Crystal record: TiNbWAl (F-43m)

The starting structure is a calculated one from the Alexandria database (agm001293977).

How was it computed?
Our DFT code relaxed the cell in r2SCAN, with our DFT code's soft PAW datasets, plane waves to 500 eV, Gaussian smearing of 0.1 eV. That geometry also served for the hybrid HSE06 (our DFT code). A copy was also relaxed with PBEsol (our DFT code) and r2SCAN+SOC (our DFT code).

Computing times, on virtual CPUs of a shared AMD EPYC server
Method | k-points | One run
r2SCAN (our DFT code) | 10×10×10 | 25 s on 1 CPU
r2SCAN (VASP) | 10×10×10 | not given
PBEsol (our DFT code) | 10×10×10 | 13 s on 1 CPU
r2SCAN+SOC (our DFT code) | 10×10×10 | 42 s on 1 CPU
HSE06 (our DFT code) | 10×10×10 | 68 s on 6 CPUs
PBEsol+DMFT (w2dynamics) | 8×8×8 | not given
One run is the wall time to compute the 4-atom cell from scratch, at fixed geometry with those k-points, plus any analysis of its bands, orbitals and charges, which differs between methods. DMFT's k-points and times are for primitive cells, which can have fewer atoms, and one run covers its bands and all the iterations of its loop.

The Fermi velocity is from interpolated bands, which at times puts it 10 to 20% too low. The density of states is a broadened average over interpolated bands, and can be 20% or more from the value at the Fermi level itself.

Where are the atoms?
The crystal is cubic (F-43m). Its primitive cell in POSCAR format:
TiNbWAl
1.0
0 3.2018 3.2018
3.2018 0 3.2018
3.2018 3.2018 0
Al Ti Nb W
1 1 1 1
Direct
0.25 0.25 0.25
0 0 0
0.5 0.5 0.5
0.75 0.75 0.75

What does the calculation predict?
Property | Method and value
Band gap (eV) | r2SCAN gives 0.02, HSE06 gives 0.20, PBEsol gives 0.00, r2SCAN+SOC gives 0.00
Formation energy (eV/atom) | r2SCAN gives −0.223, PBEsol gives −0.179, r2SCAN+SOC gives −0.212
Volume per atom (Å³) | r2SCAN gives 16.41, PBEsol gives 16.09, r2SCAN+SOC gives 16.41
Bulk modulus (GPa) | PBEsol gives 184
Density of states at E_F (states/eV per atom) | PBEsol gives 0.33, r2SCAN+SOC gives 0.29
Shear modulus (GPa) | PBEsol gives 59
Debye temperature from elasticity (K) | PBEsol gives 338
Highest phonon at Γ (cm⁻¹) | PBEsol gives 328
Mean Fermi velocity (10⁵ m/s) | PBEsol gives 2.0, r2SCAN+SOC gives 1.8

Dynamical mean-field theory (PBEsol+DMFT in w2dynamics; U = 3 eV and J = 0.48 eV on Nb d; U = 3.7 eV and J = 0.57 eV on Ti d) describes the paramagnet at 600 K. Such results depend on U and J. The paramagnet is a Fermi liquid. It has a mass enhancement of 1.1 and no large unscreened d moment.

What is known of its stability?
At 0 K, PBEsol finds no imaginary vibration at the zone centre.